Relaxed structures: Ta2WGe2Si4

In Ta2WGe2Si4, every Ta atom was replaced by Ti, V or Zr. Each began in the structure of Ta2WGe2Si4, and the atoms and the lattice relaxed within its symmetry.

Ta2WGe2Si4 (C222), relaxed in r2SCAN (our DFT code):
{"group": "C222", "cell": {"a": 4.779, "b": 8.376, "c": 6.569}, "sites": [["Ge", "4h", 0, 0.1637, 0.5], ["Si", "8l", 0.2433, 0.0749, 0.1657], ["Ta", "4k", 0.25, 0.25, 0.8417], ["W", "2c", 0, 0.5, 0.5]]}

Ta2WGe2Si4 (C222), relaxed in PBEsol (our DFT code):
{"group": "C222", "cell": {"a": 4.764, "b": 8.338, "c": 6.565}, "sites": [["Ge", "4h", 0, 0.164, 0.5], ["Si", "8l", 0.244, 0.0758, 0.1659], ["Ta", "4k", 0.25, 0.25, 0.8411], ["W", "2c", 0, 0.5, 0.5]]}

Ta2WGe2Si4 (C222), relaxed in LDA (VASP):
{"group": "C222", "cell": {"a": 4.746, "b": 8.307, "c": 6.535}, "sites": [["Ge", "4h", 0, 0.1641, 0.5], ["Si", "8l", 0.244, 0.0759, 0.166], ["Ta", "4k", 0.25, 0.25, 0.8408], ["W", "2c", 0, 0.5, 0.5]]}

Ta2WGe2Si4 (C222), relaxed in BEEF-vdW (VASP):
{"group": "C222", "cell": {"a": 4.806, "b": 8.423, "c": 6.611}, "sites": [["Ge", "4h", 0, 0.1641, 0.5], ["Si", "8l", 0.2436, 0.0749, 0.1656], ["Ta", "4k", 0.25, 0.25, 0.8425], ["W", "2c", 0, 0.5, 0.5]]}

Ti2WGe2Si4 (C222), relaxed in PBEsol (our DFT code):
{"group": "C222", "cell": {"a": 4.738, "b": 8.218, "c": 6.528}, "sites": [["Ge", "4h", 0, 0.167, 0.5], ["Si", "8l", 0.2409, 0.0785, 0.1636], ["Ti", "4k", 0.25, 0.25, 0.8367], ["W", "2c", 0, 0.5, 0.5]]}

Ti2WGe2Si4 (C222), relaxed in LDA (VASP):
{"group": "C222", "cell": {"a": 4.715, "b": 8.174, "c": 6.493}, "sites": [["Ge", "4h", 0, 0.1672, 0.5], ["Si", "8l", 0.241, 0.0789, 0.1634], ["Ti", "4k", 0.25, 0.25, 0.8362], ["W", "2c", 0, 0.5, 0.5]]}

Ti2WGe2Si4 (C222), relaxed in BEEF-vdW (VASP):
{"group": "C222", "cell": {"a": 4.777, "b": 8.297, "c": 6.575}, "sites": [["Ge", "4h", 0, 0.1669, 0.5], ["Si", "8l", 0.2405, 0.0777, 0.1633], ["Ti", "4k", 0.25, 0.25, 0.8378], ["W", "2c", 0, 0.5, 0.5]]}

V2WGe2Si4 (C222), relaxed in PBEsol (our DFT code):
{"group": "C222", "cell": {"a": 4.658, "b": 8.036, "c": 6.418}, "sites": [["Ge", "4h", 0, 0.1658, 0.5], ["Si", "8l", 0.2435, 0.0809, 0.1595], ["V", "4k", 0.25, 0.25, 0.8381], ["W", "2c", 0, 0.5, 0.5]]}

V2WGe2Si4 (C222), relaxed in LDA (VASP):
{"group": "C222", "cell": {"a": 4.636, "b": 7.998, "c": 6.384}, "sites": [["Ge", "4h", 0, 0.1659, 0.5], ["Si", "8l", 0.2435, 0.0812, 0.1593], ["V", "4k", 0.25, 0.25, 0.8376], ["W", "2c", 0, 0.5, 0.5]]}

V2WGe2Si4 (C222), relaxed in BEEF-vdW (VASP):
{"group": "C222", "cell": {"a": 4.699, "b": 8.109, "c": 6.464}, "sites": [["Ge", "4h", 0, 0.1658, 0.5], ["Si", "8l", 0.2432, 0.0802, 0.1592], ["V", "4k", 0.25, 0.25, 0.8392], ["W", "2c", 0, 0.5, 0.5]]}

Zr2WGe2Si4 (C222), relaxed in PBEsol (our DFT code):
{"group": "C222", "cell": {"a": 4.872, "b": 8.578, "c": 6.723}, "sites": [["Ge", "4h", 0, 0.1652, 0.5], ["Si", "8l", 0.2411, 0.0746, 0.1715], ["W", "2c", 0, 0.5, 0.5], ["Zr", "4k", 0.25, 0.25, 0.8383]]}

Zr2WGe2Si4 (C222), relaxed in LDA (VASP):
{"group": "C222", "cell": {"a": 4.853, "b": 8.539, "c": 6.693}, "sites": [["Ge", "4h", 0, 0.1654, 0.5], ["Si", "8l", 0.2411, 0.0749, 0.1718], ["W", "2c", 0, 0.5, 0.5], ["Zr", "4k", 0.25, 0.25, 0.8381]]}

Zr2WGe2Si4 (C222), relaxed in BEEF-vdW (VASP):
{"group": "C222", "cell": {"a": 4.913, "b": 8.678, "c": 6.775}, "sites": [["Ge", "4h", 0, 0.165, 0.5], ["Si", "8l", 0.2405, 0.0737, 0.1712], ["W", "2c", 0, 0.5, 0.5], ["Zr", "4k", 0.25, 0.25, 0.8393]]}

Zr2WGe2Si4 (C222), held on the lattice of Ta2WGe2Si4, relaxed in r2SCAN (our DFT code):
{"group": "C222", "cell": {"a": 4.779, "b": 8.376, "c": 6.569}, "sites": [["Ge", "4h", 0, 0.1645, 0.5], ["Si", "8l", 0.2399, 0.0742, 0.1707], ["W", "2c", 0, 0.5, 0.5], ["Zr", "4k", 0.25, 0.25, 0.8379]]}

Zr2WGe2Si4 (C222), held on the lattice of Ta2WGe2Si4, relaxed in PBEsol (our DFT code):
{"group": "C222", "cell": {"a": 4.764, "b": 8.338, "c": 6.565}, "sites": [["Ge", "4h", 0, 0.1649, 0.5], ["Si", "8l", 0.2412, 0.0753, 0.1704], ["W", "2c", 0, 0.5, 0.5], ["Zr", "4k", 0.25, 0.25, 0.8378]]}

Zr2WGe2Si4 (C222), held on the lattice of Ta2WGe2Si4, relaxed in LDA (VASP):
{"group": "C222", "cell": {"a": 4.747, "b": 8.307, "c": 6.534}, "sites": [["Ge", "4h", 0, 0.1651, 0.5], ["Si", "8l", 0.2412, 0.0754, 0.1706], ["W", "2c", 0, 0.5, 0.5], ["Zr", "4k", 0.25, 0.25, 0.8376]]}

Zr2WGe2Si4 (C222), held on the lattice of Ta2WGe2Si4, relaxed in BEEF-vdW (VASP):
{"group": "C222", "cell": {"a": 4.806, "b": 8.423, "c": 6.611}, "sites": [["Ge", "4h", 0, 0.1648, 0.5], ["Si", "8l", 0.2405, 0.0745, 0.1702], ["W", "2c", 0, 0.5, 0.5], ["Zr", "4k", 0.25, 0.25, 0.8386]]}
